Computed properties of K3Cd2F7 (I4/mmm)

This crystal was modelled from K3Zn2F7 (I4/mmm) by replacing Zn by Cd.

r2SCAN: meta-GGA DFT (VASP), gave the structure
G0W0@HSE06: many-body GW (VASP), at the r2SCAN geometry
PBEsol: plane-wave DFT (VASP), relaxed for itself

Computing times, on virtual CPUs of a shared AMD EPYC server
Method | k-points | One run
r2SCAN (VASP) | 6×6×6 | not given
PBEsol (VASP) | 6×6×6 | not given
LAK (VASP) | 6×6×6 | not given
TM (VASP) | 6×6×6 | not given
HSE06 (Quantum ESPRESSO) | 3×3×3 | 31 min on 16 CPUs
DD-RSH-CAM (VASP) | 3×3×3 | not given
G0W0@HSE06 (VASP) | 2×2×2 | not given
evGW@r2SCAN (VASP) | 2×2×2 | not given
G0W0+BSE (VASP) | 4×4×4 | not given
One run is the wall time to compute the 12-atom cell from scratch, at fixed geometry with those k-points, plus any analysis of its bands, orbitals and charges, which differs between methods. One run of DD-RSH-CAM (VASP) leaves out the run for its permittivity. The time of a method with +BSE in its name includes its semilocal bands and screening, but not the run whose gap it borrows.

A machine-learned potential finds that this structure, once disturbed, distorts and gains at least 20 meV per atom. The G0W0@HSE06 gap is rough, as its basis and k-mesh aren't fully converged. Optical values are for the mean permittivity over polarisations, from direct transitions, broadened by 0.1 eV or more, and lack excitons, local fields and phonons. They have a k-mesh of their own (8×8×8), which can leave them a few per cent off. For G0W0@HSE06 they come from the transitions of r2SCAN, all moved by the difference between the direct gaps, which can jump by a few tenths of an eV where that gap changes its k-point or its bands. The onset of absorption is not the band gap. In tests on known crystals, it was typically 23% too low in PBEsol and 8% too low in r2SCAN.

The crystal is tetragonal (I4/mmm). Its primitive cell in extended XYZ format, in Å:
12
Lattice="0 -4.397 0 -4.397 0 0 2.1985 -2.1985 -10.9592" pbc="T T T"
F -2.198 -2.198 0
F -2.198 -2.198 -4.403
F 0 -4.397 -6.556
F -2.198 -4.397 -8.82
F 0 -2.198 -2.139
F 0 -2.198 -8.82
F -2.198 -4.397 -2.139
K 0 0 0
K -2.198 -2.198 -6.928
K 0 -4.397 -4.031
Cd -2.198 -2.198 -2.212
Cd 0 -4.397 -8.747

At 0 K, the machine-learned potential PET-MAD-S 1.6 finds it unstable, with imaginary vibration at the zone centre (down to 33i cm⁻¹).

Property | r2SCAN | G0W0@HSE06 | PBEsol
Band gap (eV) | 4.24 | 7.43 | 3.41
Formation energy (eV/atom) | −2.725 | n/a | −2.460
Volume per atom (Å³) | 17.66 | n/a | 17.64
Onset of strong absorption (10 per μm), in eV | 6.19 | 9.48 | 5.31

In r2SCAN the gap is indirect; the valence edge is mainly F p and Cd d. evGW@r2SCAN tends to overestimate gaps. The self-consistent evGW@r2SCAN in the program VASP gives a band gap of 8.04 eV. The hybrid DD-RSH-CAM in the program VASP disagrees on the band gap, giving 9.54 eV. Excitons were added by the Bethe-Salpeter equation (G0W0+BSE, in VASP), on PBEsol bands moved rigidly to the gap of G0W0@HSE06. In tests, such excitons' binding energies lay up to 35% above those of published calculations. The ions are held still. In a polar crystal their screening weakens the real binding, at times severalfold if it is well under 1 eV. The equation's k-mesh and limited bands can put its refractive index 5% off, or 10% near the absorption edge. Too narrow a borrowed gap puts the excitons too low by as much, and an index too high. In G0W0+BSE, the lowest direct exciton's binding energy is 1.42 eV, the lowest bright exciton's energy is 6.99 eV, the onset of strong absorption is 6.88 eV and the mean refractive index at 589 nm is 1.46. The binding energy counts from the smallest direct gap, and that exciton is bright.